Computed properties of In2Al3As4Bi (R3m)

This crystal was built from In2Al3As4Sb (R3m; itself made from AlAs by substitution) by replacing Sb by Bi.

We optimised the atoms and lattice with plane-wave r2SCAN in our DFT code, keeping the symmetry. We then ran the hybrid HSE06 (VASP) on the result.

Computing times, on virtual CPUs of a shared AMD EPYC server
Method | k-points | One run
r2SCAN (our DFT code) | 6×6×6 | 57 s on 1 CPU
TPSS (VASP) | 6×6×6 | not given
TASK (VASP) | 6×6×6 | not given
PBE0 (VASP) | 4×4×4 | not given
HSE06 (VASP) | 4×4×4 | not given
One run is the wall time to compute the 10-atom cell from scratch, at fixed geometry with those k-points, plus any analysis of its bands, orbitals and charges, which differs between methods. Semilocal runs correct the energies, forces and stresses of HSE06 (VASP) for a coarse k-mesh, and a single run's time leaves them out.

Spin-orbit coupling is left out of the properties listed below, though the crystal holds Bi. For the thermal conductivity, force constants were fitted to randomly displaced supercells, with k-meshes of their own, for the phonons' Boltzmann equation with three-phonon, four-phonon and isotope scattering. The crystal is perfect, ordered and at its 0 K volume, and conduction and scattering by electrons are left out. With r2SCAN or PBEsol, half of about 90 measured crystals came within a fifth and nine in ten within a factor of 2, not counting the softest and most anharmonic, for which no value is given. Where a gap was too narrow for Born charges, long-range dipole forces are left out, which in tests changed a value by up to about 10%. A random alloy can conduct several times less than an ordered one, and tens of times less if its masses differ widely. A learned potential lacks long-range dipole forces, and is typically 10 to 25% from DFT. The HSE06 k-mesh is coarse, which can put its gap about 0.05 eV off.

The crystal is trigonal (R3m). Its primitive cell in POSCAR format:
In2Al3As4Bi
1.0
2.1159 3.6649 0
-2.1159 3.6649 0
0 -2.4433 17.2769
Al As In Bi
3 4 2 1
Direct
0.9965 0.9965 0.9895
0.6015 0.6015 0.8044
0.8044 0.8044 0.4132
0.6491 0.6491 0.9472
0.2542 0.2542 0.7625
0.8516 0.8516 0.5547
0.0437 0.0437 0.1312
0.2031 0.2031 0.6092
0.3952 0.3952 0.1856
0.4508 0.4508 0.3525

Band gap (eV): r2SCAN gives 0.10, HSE06 gives 0.36
Formation energy (eV/atom): r2SCAN gives −0.377
Volume per atom (Å³): r2SCAN gives 26.80
Mean lattice thermal conductivity at 300 K (W/(m K)): r2SCAN gives 11.9

The r2SCAN gap is so narrow that the bands may be crossed or inverted. PBE0 typically makes a semiconductor's gap 0.5 eV too wide. The hybrid PBE0 in the program VASP disagrees on the band gap, giving 0.99 eV. The machine-learned potential PET-OMAD-S disagrees on the mean lattice thermal conductivity at 300 K, giving 6.5 W/(m K). The tight-binding model GFN1-xTB has no result, as it failed a test of convergence.

At 0 K, r2SCAN finds no imaginary vibration at the zone centre.